Relaxed structures: V13Mo3

One point defect at a time was put into V13Mo3: V vacancy (site 3 of 7); Mo vacancy (next to 3 Mo and 11 V). The perfect cell has 32 atoms. Its lattice was held, and the atoms relaxed.

V13Mo3 (Amm2), relaxed in r2SCAN:
{"group": "Amm2", "cell": {"a": 6.043, "b": 8.266, "c": 8.757}, "sites": [["Mo", "2b", 0.5, 0, 0.9973], ["Mo", "4c", 0.2491, 0, 0.2556], ["V", "2a", 0, 0, 0.5089], ["V", "2a", 0, 0, 0.9984], ["V", "2b", 0.5, 0, 0.5078], ["V", "4c", 0.2487, 0, 0.7497], ["V", "4d", 0, 0.2482, 0.253], ["V", "4e", 0.5, 0.2478, 0.2522], ["V", "8f", 0.2494, 0.2487, 0.003]]}

V13Mo3 (Amm2), relaxed in PBEsol:
{"group": "Amm2", "cell": {"a": 5.991, "b": 8.253, "c": 8.65}, "sites": [["Mo", "2b", 0.5, 0, 0.9973], ["Mo", "4c", 0.2489, 0, 0.2555], ["V", "2a", 0, 0, 0.5086], ["V", "2a", 0, 0, 0.9984], ["V", "2b", 0.5, 0, 0.5076], ["V", "4c", 0.2486, 0, 0.7499], ["V", "4d", 0, 0.2489, 0.2531], ["V", "4e", 0.5, 0.2486, 0.2523], ["V", "8f", 0.2491, 0.2492, 0.0029]]}

V13Mo3 (Amm2), relaxed in r2SCAN+rVV10:
{"group": "Amm2", "cell": {"a": 6.026, "b": 8.242, "c": 8.737}, "sites": [["Mo", "2b", 0.5, 0, 0.9971], ["Mo", "4c", 0.249, 0, 0.2557], ["V", "2a", 0, 0, 0.5091], ["V", "2a", 0, 0, 0.9981], ["V", "2b", 0.5, 0, 0.508], ["V", "4c", 0.2486, 0, 0.7495], ["V", "4d", 0, 0.2481, 0.253], ["V", "4e", 0.5, 0.2478, 0.2522], ["V", "8f", 0.2493, 0.2487, 0.003]]}

A neutral V vacancy (site 3 of 7) in V13Mo3 (Amm2), 32-atom cell, relaxed in r2SCAN:
{"group": "Imm2", "cell": {"a": 8.266, "b": 12.086, "c": 8.757}, "sites": [["Mo", "2a", 0, 0, 0.0019], ["Mo", "2b", 0, 0.5, 0.0031], ["Mo", "4d", 0, 0.1265, 0.7486], ["Mo", "4d", 0, 0.3776, 0.7371], ["V", "2a", 0, 0, 0.4939], ["V", "4c", 0.2432, 0, 0.7402], ["V", "4c", 0.2469, 0, 0.2542], ["V", "4d", 0, 0.1266, 0.2438], ["V", "4d", 0, 0.2441, 0.4925], ["V", "4d", 0, 0.2491, 0.0015], ["V", "4d", 0, 0.3772, 0.2599], ["V", "8e", 0.2375, 0.3813, 0.4967], ["V", "8e", 0.244, 0.371, 0.997], ["V", "8e", 0.2494, 0.2499, 0.7471]]}

A neutral V vacancy (site 3 of 7) in V13Mo3 (Amm2), 32-atom cell, relaxed in PBEsol:
{"group": "Imm2", "cell": {"a": 8.253, "b": 11.983, "c": 8.65}, "sites": [["Mo", "2a", 0, 0, 0.0023], ["Mo", "2b", 0, 0.5, 0.0028], ["Mo", "4d", 0, 0.1266, 0.7484], ["Mo", "4d", 0, 0.3775, 0.7374], ["V", "2a", 0, 0, 0.4937], ["V", "4c", 0.2442, 0, 0.741], ["V", "4c", 0.247, 0, 0.2534], ["V", "4d", 0, 0.1267, 0.2444], ["V", "4d", 0, 0.2445, 0.4926], ["V", "4d", 0, 0.2493, 0.0014], ["V", "4d", 0, 0.377, 0.2588], ["V", "8e", 0.2384, 0.3802, 0.4967], ["V", "8e", 0.2445, 0.3714, 0.9971], ["V", "8e", 0.25, 0.25, 0.747]]}

A neutral V vacancy (site 3 of 7) in V13Mo3 (Amm2), 32-atom cell, relaxed in r2SCAN+rVV10:
{"group": "Imm2", "cell": {"a": 8.242, "b": 12.052, "c": 8.737}, "sites": [["Mo", "2a", 0, 0, 0.0019], ["Mo", "2b", 0, 0.5, 0.0031], ["Mo", "4d", 0, 0.1266, 0.7487], ["Mo", "4d", 0, 0.3777, 0.737], ["V", "2a", 0, 0, 0.4938], ["V", "4c", 0.2432, 0, 0.74], ["V", "4c", 0.2467, 0, 0.2544], ["V", "4d", 0, 0.1267, 0.2436], ["V", "4d", 0, 0.2441, 0.4924], ["V", "4d", 0, 0.249, 0.0016], ["V", "4d", 0, 0.3774, 0.2602], ["V", "8e", 0.2366, 0.3816, 0.4965], ["V", "8e", 0.244, 0.3709, 0.997], ["V", "8e", 0.2495, 0.25, 0.7471]]}

A neutral Mo vacancy (next to 3 Mo and 11 V) in V13Mo3 (Amm2), 32-atom cell, relaxed in r2SCAN:
31
Lattice="0 -8.2662 0 6.043 -4.1331 4.3783 -6.043 4.1331 4.3783" pbc="T T T"
V 0.045 -8.266 0.042
V -0.022 -4.133 0.089
V 2.911 -10.227 2.217
V 0.106 -6.302 2.214
V 2.911 -6.306 2.217
V -2.967 -6.18 2.211
V -1.465 -4.133 2.182
V 1.5 -4.133 2.187
V -2.967 -2.086 2.211
V 0.106 -1.964 2.214
Mo -1.487 0 2.236
V -0.029 -4.133 4.338
Mo 3.046 -4.133 4.338
V 4.54 -10.332 4.408
V 0.038 -8.266 4.408
V 2.976 -8.266 4.388
V -1.509 -6.194 4.403
V 1.505 -6.163 4.446
V 4.54 -6.201 4.408
Mo -3.079 -4.133 4.418
V -1.509 -2.072 4.403
V 1.505 -2.103 4.446
V -4.533 -2.038 4.359
V -4.533 2.038 4.359
V -2.988 0 4.471
V 1.499 -8.266 6.566
V -0.05 -6.216 6.591
Mo -1.519 -4.133 6.609
Mo 1.512 -4.133 6.601
V -0.05 -2.05 6.591
V -1.54 0 6.578

A neutral Mo vacancy (next to 3 Mo and 11 V) in V13Mo3 (Amm2), 32-atom cell, relaxed in PBEsol:
31
Lattice="0 -8.253 0 5.9914 -4.1265 4.3248 -5.9914 4.1265 4.3248" pbc="T T T"
V 0.046 -8.253 0.038
V -0.023 -4.127 0.085
V 2.898 -10.227 2.188
V 0.092 -6.273 2.187
V 2.898 -6.279 2.188
V -2.948 -6.166 2.184
V -1.463 -4.127 2.161
V 1.487 -4.127 2.163
V -2.948 -2.087 2.184
V 0.092 -1.98 2.187
Mo -1.467 0 2.207
V 0.043 -8.253 4.348
V 2.949 -8.253 4.336
V -1.495 -6.186 4.35
V -0.027 -4.127 4.294
Mo 3.019 -4.127 4.289
V -1.495 -2.067 4.35
V -4.498 -2.04 4.311
V -4.498 2.04 4.311
V 4.502 -10.314 4.352
V 1.493 -6.16 4.387
V 4.502 -6.192 4.352
Mo -3.054 -4.127 4.364
V 1.493 -2.093 4.387
V -2.964 0 4.407
V 1.488 -8.253 6.487
V -0.043 -6.212 6.511
Mo -1.511 -4.127 6.53
Mo 1.497 -4.127 6.524
V -0.043 -2.041 6.511
V -1.515 0 6.492

A neutral Mo vacancy (next to 3 Mo and 11 V) in V13Mo3 (Amm2), 32-atom cell, relaxed in r2SCAN+rVV10:
31
Lattice="0 -8.2417 0 6.0262 -4.1208 4.3685 -6.0262 4.1208 4.3685" pbc="T T T"
V 0.047 -8.242 0.043
V -0.022 -4.121 0.091
V 2.898 -10.191 2.213
V 0.11 -6.289 2.208
V 2.898 -6.293 2.213
V -2.957 -6.161 2.205
V -1.459 -4.121 2.176
V 1.495 -4.121 2.182
V -2.957 -2.081 2.205
V 0.11 -1.953 2.208
Mo -1.484 0 2.231
V -0.03 -4.121 4.324
Mo 3.038 -4.121 4.327
V -4.521 -2.031 4.349
V -4.521 2.031 4.349
V 4.528 -10.3 4.397
V 0.039 -8.242 4.398
V 2.966 -8.242 4.377
V -1.504 -6.176 4.393
V 4.528 -6.183 4.397
V 1.5 -6.146 4.437
Mo -3.071 -4.121 4.408
V -1.504 -2.066 4.393
V 1.5 -2.096 4.437
V -2.978 0 4.464
V 1.495 -8.242 6.552
V -0.051 -6.199 6.576
Mo -1.513 -4.121 6.594
Mo 1.508 -4.121 6.587
V -0.051 -2.043 6.576
V -1.536 0 6.565
